Relaxed structures: GeSn2N4

Films of GeSn2N4 with (010) faces were cut to different thicknesses. Each has the bulk's composition, and bare surfaces. Indices refer to the conventional cell of the ordered crystal (P21/m). On the hexagonal axes of the simpler crystal in which Sn and Ge aren't told apart, (010) is of the type {0001}. The in-plane lattice was held at the bulk's, and all atoms relaxed.

The (010) surface of GeSn2N4 (P21/m), 5.0 Å film, relaxed in PBEsol:
21
Lattice="8.6099 0 0 -4.1397 7.4497 0 0 0 16.3094" pbc="T T F"
N 0.03 4.853 6
N 2.625 0.519 6.342
N 7.145 2.04 6.414
N 3.781 5.002 6.498
Sn -1.654 6.032 6.534
Sn 1.898 5.57 6.628
Ge -0.189 3.162 6.726
Sn 2.609 1.496 8.155
Sn 6.176 1.501 8.155
N 4.385 2.544 8.155
N 1.114 3.16 8.155
Ge 4.419 4.416 8.155
N -2.327 4.885 8.155
N 1.403 6.917 8.155
Ge -0.189 3.162 9.583
Sn 1.898 5.57 9.681
N 3.781 5.002 9.812
Sn -1.654 6.032 9.776
N 7.145 2.04 9.896
N 2.625 0.519 9.968
N 0.03 4.853 10.309

The (010) surface of GeSn2N4 (P21/m), 6.6 Å film, relaxed in PBEsol:
28
Lattice="8.6099 0 0 -4.1397 7.4497 0 0 0 17.9642" pbc="T T F"
N 0.115 4.788 6.114
N 3.074 0.156 6.308
N 7.002 2.506 6.366
N 3.269 4.623 6.604
Sn -1.657 5.746 6.584
Ge -0.013 3.089 6.784
Sn 1.742 5.831 6.777
Sn 2.745 1.314 7.927
Sn 6.178 1.765 8.048
N 1.047 2.489 8.13
Ge 4.17 4.402 8.155
N -2.721 5.12 8.181
N 1.715 7.209 8.24
N 4.319 2.557 8.402
N 0.152 4.892 9.562
N 2.755 0.241 9.725
N 7.191 2.33 9.783
Ge 0.301 3.047 9.809
N 3.423 4.961 9.834
Sn -1.708 5.685 9.916
Sn 1.725 6.136 10.037
Sn 2.728 1.618 11.187
Ge 4.483 4.36 11.18
Sn 6.127 1.703 11.38
N 1.202 2.827 11.36
N -2.531 4.944 11.598
N 1.396 7.294 11.656
N 4.355 2.662 11.85

The (010) surface of GeSn2N4 (P21/m), 8.3 Å film, relaxed in PBEsol:
35
Lattice="8.6099 0 0 -4.1397 7.4497 0 0 0 19.6189" pbc="T T F"
N 0.128 4.837 6.167
N 2.907 0.25 6.3
N 7.182 2.353 6.359
Sn -1.666 5.804 6.543
N 3.359 4.755 6.56
Sn 1.802 5.933 6.623
Ge 0.061 3.126 6.831
Sn 2.766 1.308 8.035
Sn 6.22 1.823 8.057
N -2.633 4.953 8.121
N 1.502 7.274 8.128
N 4.343 2.583 8.187
N 1.181 2.673 8.204
Ge 4.175 4.415 8.158
N 2.544 0.279 9.809
N 7.253 2.175 9.809
Ge 0.28 3.028 9.809
N 0.114 4.879 9.809
N 3.504 5.047 9.809
Sn -1.76 5.709 9.809
Sn 1.754 6.128 9.809
N 4.343 2.583 11.432
N 1.181 2.673 11.415
Ge 4.175 4.415 11.461
N -2.633 4.953 11.497
N 1.502 7.274 11.491
Sn 2.766 1.308 11.584
Sn 6.22 1.823 11.562
Ge 0.061 3.126 12.788
Sn 1.802 5.933 12.996
N 3.359 4.755 13.059
Sn -1.666 5.804 13.076
N 2.907 0.25 13.318
N 7.182 2.353 13.26
N 0.128 4.837 13.452
